Relaxed structures: GeSb2Te4

In a sheet of GeSb2Te4, one Sb atom in 8 (site 1 of 2) was replaced by Si or Cd. All runs used one cell of 28 atoms, in which the atoms and the in-plane lattice relaxed.

Si substituting for Sb (site 1 of 2) in a sheet of GeSb2Te4, 1 in 8, relaxed in PBEsol:
28
Lattice="8.3087 0 0 -4.1543 7.1955 0 0 0 24.1939" pbc="T T F"
Te 0 0 6.556
Te 4.154 0.061 6.651
Te 2.13 3.567 6.651
Te 6.179 3.567 6.651
Sb 0 2.394 8.302
Sb -2.081 5.999 8.302
Sb 2.081 5.999 8.302
Sb 4.154 2.399 8.566
Te 0 4.797 10.313
Te 1.986 1.147 10.404
Te 6.323 1.147 10.404
Te 4.154 4.902 10.404
Sb 4.154 0.008 12.298
Sb 2.084 3.594 12.298
Sb 6.225 3.594 12.298
Si 0 0 12.379
Te 0 2.27 13.99
Te -2.188 6.061 13.99
Te 2.188 6.061 13.99
Te 4.154 2.399 14.087
Ge 0 4.797 16.021
Ge 2.069 1.194 16.126
Ge 6.24 1.194 16.126
Ge 4.154 4.807 16.126
Te -2.049 3.614 17.5
Te 2.049 3.614 17.5
Te 0 7.164 17.5
Te 0 0 17.556

Cd substituting for Sb (site 1 of 2) in a sheet of GeSb2Te4, 1 in 8, spin-polarized, relaxed in PBEsol:
28
Lattice="8.3621 0 0 -4.181 7.2418 0 0 0 24.1939" pbc="T T F"
Te 0 0 6.615
Te 4.181 0.018 6.658
Te 2.106 3.612 6.658
Te 6.256 3.612 6.658
Sb 0 2.401 8.36
Sb 4.181 2.414 8.405
Sb -2.101 6.041 8.36
Sb 2.101 6.041 8.36
Te 0 4.828 10.327
Te 2.053 1.186 10.375
Te 6.309 1.186 10.375
Te 4.181 4.871 10.375
Cd 0 0 12.286
Sb -2.081 3.626 12.333
Sb 2.081 3.626 12.333
Sb 0 7.231 12.333
Te 0 2.388 14.028
Te -2.113 6.048 14.028
Te 2.113 6.048 14.028
Te 4.181 2.414 14.076
Ge 0 4.828 16.042
Ge 2.08 1.201 16.103
Ge 6.282 1.201 16.103
Ge 4.181 4.84 16.103
Te 0 0 17.525
Te -2.088 3.622 17.483
Te 2.088 3.622 17.483
Te 0 7.239 17.483
